Relaxed structures: YLuAl2O6

Biaxial strain was applied to YLuAl2O6 in the (0001) plane. Positive strain is tensile. The atoms and the rest of the lattice relaxed, so that the only stress is the imposed one.

YLuAl2O6 (P-3m1), -1.6% biaxial strain in the (0001) plane, relaxed in PBE (VASP):
{"group": "P-3m1", "cell": {"a": 3.375, "c": 11.676}, "sites": [["Al", "2d", "1/3", "2/3", 0.2469], ["Lu", "1a", 0, 0, 0], ["O", "2c", 0, 0, 0.2467], ["O", "2d", "1/3", "2/3", 0.089], ["O", "2d", "1/3", "2/3", 0.4053], ["Y", "1b", 0, 0, 0.5]]}

YLuAl2O6 (P-3m1), -0.8% biaxial strain in the (0001) plane, relaxed in PBE (VASP):
{"group": "P-3m1", "cell": {"a": 3.403, "c": 11.579}, "sites": [["Al", "2d", "1/3", "2/3", 0.2468], ["Lu", "1a", 0, 0, 0], ["O", "2c", 0, 0, 0.2466], ["O", "2d", "1/3", "2/3", 0.0884], ["O", "2d", "1/3", "2/3", 0.4059], ["Y", "1b", 0, 0, 0.5]]}

YLuAl2O6 (P-3m1), +0.8% biaxial strain in the (0001) plane, relaxed in PBE (VASP):
{"group": "P-3m1", "cell": {"a": 3.457, "c": 11.387}, "sites": [["Al", "2d", "1/3", "2/3", 0.2468], ["Lu", "1a", 0, 0, 0], ["O", "2c", 0, 0, 0.2465], ["O", "2d", "1/3", "2/3", 0.0871], ["O", "2d", "1/3", "2/3", 0.4071], ["Y", "1b", 0, 0, 0.5]]}

YLuAl2O6 (P-3m1), +1.6% biaxial strain in the (0001) plane, relaxed in PBE (VASP):
{"group": "P-3m1", "cell": {"a": 3.485, "c": 11.293}, "sites": [["Al", "2d", "1/3", "2/3", 0.2467], ["Lu", "1a", 0, 0, 0], ["O", "2c", 0, 0, 0.2464], ["O", "2d", "1/3", "2/3", 0.0864], ["O", "2d", "1/3", "2/3", 0.4078], ["Y", "1b", 0, 0, 0.5]]}

YLuAl2O6 (P-3m1), +1.6% biaxial strain in the (0001) plane, other dimensions held, relaxed in PBE (VASP):
{"group": "P-3m1", "cell": {"a": 3.485, "c": 11.483}, "sites": [["Al", "2d", "1/3", "2/3", 0.2468], ["Lu", "1a", 0, 0, 0], ["O", "2c", 0, 0, 0.2465], ["O", "2d", "1/3", "2/3", 0.0872], ["O", "2d", "1/3", "2/3", 0.4071], ["Y", "1b", 0, 0, 0.5]]}
